Crystal record: RbKCaO2 (I4mm)

This crystal was derived from RbKCdO2 (I4mm) by replacing Cd by Ca.

The geometry is from r2SCAN (our DFT code, 500 eV cutoff) under symmetry constraints. Values from PBEsol (our DFT code) and the machine-learned potential MACE-MPA-0 follow a separate relaxation.

Computing times, on virtual CPUs of a shared AMD EPYC server
Method | k-points | One run
r2SCAN (our DFT code) | 9×9×9 | 57 s on 1 CPU
r2SCAN (GPAW) | 9×9×9 | not given
PBEsol (our DFT code) | 9×9×9 | 34 s on 1 CPU
MACE-MPA-0 | n/a | under 1 s on 1 CPU
One run is the wall time to compute the 5-atom cell from scratch, at fixed geometry with those k-points, plus any analysis of its bands, orbitals and charges, which differs between methods.

A machine-learned potential finds that this structure, once disturbed, distorts and gains at least 314 meV per atom. The density of states is a broadened average over interpolated bands, and can be 20% or more from the value at the Fermi level itself.

The crystal is tetragonal (I4mm). Its primitive cell in extended XYZ format, in Å:
5
Lattice="0 -4.0198 0 -4.0198 0 0 2.0099 -2.0099 -7.7044" pbc="T T T"
O 0 -4.02 -7.171
O 0 -4.02 -2.991
K -2.01 -2.01 -2.258
Rb 0 -4.02 -0.201
Ca 0 -4.02 -5.084

Formation energy (eV/atom): r2SCAN gives −1.414, PBEsol gives −1.322, MACE-MPA-0 gives −1.440
Volume per atom (Å³): r2SCAN gives 24.90, PBEsol gives 24.35, MACE-MPA-0 gives 26.29
Density of states at E_F (states/eV per atom): r2SCAN gives 0.86, PBEsol gives 0.98
Highest phonon at Γ (cm⁻¹): PBEsol gives 507, MACE-MPA-0 gives 472

It has no band gap in r2SCAN, and the states at the Fermi level are mainly O p.

At 0 K, PBEsol finds it unstable, with imaginary vibration at the zone centre (down to 183i cm⁻¹).